Relaxed structures: SrCaAsCl

In SrCaAsCl, every Ca atom was replaced by Mg or Ba. Each began in the structure of SrCaAsCl, and the atoms and the lattice relaxed within its symmetry.

SrCaAsCl (R3m), relaxed in PBEsol (VASP):
{"group": "R3m", "cell": {"a": 4.349, "c": 20.54}, "sites": [["As", "3a", 0, 0, 0.7469], ["Ca", "3a", 0, 0, 0.4816], ["Cl", "3a", 0, 0, 0.2404], ["Sr", "3a", 0, 0, 0.9994]]}

SrMgAsCl (R3m), unstable to distortion according to a learned potential, relaxed in PBEsol (VASP):
{"group": "R3m", "cell": {"a": 4.288, "c": 20.25}, "sites": [["As", "3a", 0, 0, 0.7563], ["Cl", "3a", 0, 0, 0.2512], ["Mg", "3a", 0, 0, 0.4636], ["Sr", "3a", 0, 0, 0.9972]]}

SrBaAsCl (R3m), relaxed in PBEsol (VASP):
{"group": "R3m", "cell": {"a": 4.565, "c": 21.704}, "sites": [["As", "3a", 0, 0, 0.2621], ["Ba", "3a", 0, 0, 0.5151], ["Cl", "3a", 0, 0, 0.7539], ["Sr", "3a", 0, 0, 0.0007]]}
